Sc3Pd4Zn2 (C2/m)

The starting structure is a calculated one from the Alexandria database (agm005646378).

Method
The geometry is from r2SCAN (our DFT code, 500 eV cutoff) under symmetry constraints. Values from the hybrid HSE06 (our DFT code), PBEsol (our DFT code) and the hybrid HISS+SOC (our DFT code) follow a separate relaxation.

Computing times, on virtual CPUs of a shared AMD EPYC server
Method | k-points | One run
r2SCAN (our DFT code) | 9×9×4 | 1.7 min on 1 CPU
PBEsol (our DFT code) | 9×9×4 | 69 s on 1 CPU
r2SCAN+rVV10 (our DFT code) | 9×9×4 | 60 s on 1 CPU
TM (VASP) | 9×9×4 | not given
HSE06 (our DFT code) | 9×9×4 | 60 s on 8 CPUs
HISS+SOC (our DFT code) | 9×9×4 | 5.2 min on 16 CPUs
One run is the wall time to compute the 9-atom cell from scratch, at fixed geometry with those k-points, plus any analysis of its bands, orbitals and charges, which differs between methods.

HSE06 tends to make a metal's bands too wide and its moments too large, so a GGA is often nearer to measurement. HISS+SOC tends to make a metal's bands too wide and its moments too large, so a GGA is often nearer to measurement. HISS is a doubly range-separated hybrid on PBE, with exact exchange only at middle range. The density of states is a broadened average over interpolated bands, and can be 20% or more from the value at the Fermi level itself.

Structure
The crystal is monoclinic (C2/m). Its primitive cell in fractional coordinates:
a, b, c = 4.584, 4.584, 8.373 Å; α, β, γ = 97.95°, 97.95°, 60.65°
Sc 0 0 0
Sc 0.3668 0.3668 0.2465
Sc 0.6332 0.6332 0.7535
Zn 0.2744 0.2744 0.5854
Zn 0.7256 0.7256 0.4146
Pd 0.0427 0.0427 0.3329
Pd 0.9573 0.9573 0.6671
Pd 0.3205 0.3205 0.8991
Pd 0.6795 0.6795 0.1009

Properties
Property | r2SCAN | HSE06 | PBEsol | HISS+SOC
Formation energy (eV/atom) | −0.790 | −0.901 | −0.760 | n/a
Volume per atom (Å³) | 16.82 | 17.02 | 16.41 | 16.97
Bulk modulus (GPa) | 114 | n/a | 120 | n/a
Density of states at E_F (states/eV per atom) | 0.47 | 0.37 | 0.49 | 0.36
Shear modulus (GPa) | 36 | n/a | 37 | n/a
Debye temperature from elasticity (K) | 285 | n/a | 286 | n/a
Highest phonon at Γ (cm⁻¹) | n/a | n/a | 249 | n/a

It has no band gap in r2SCAN. It has none in HSE06 or HISS+SOC either.

Stability
At 0 K, PBEsol finds no imaginary vibration at the zone centre.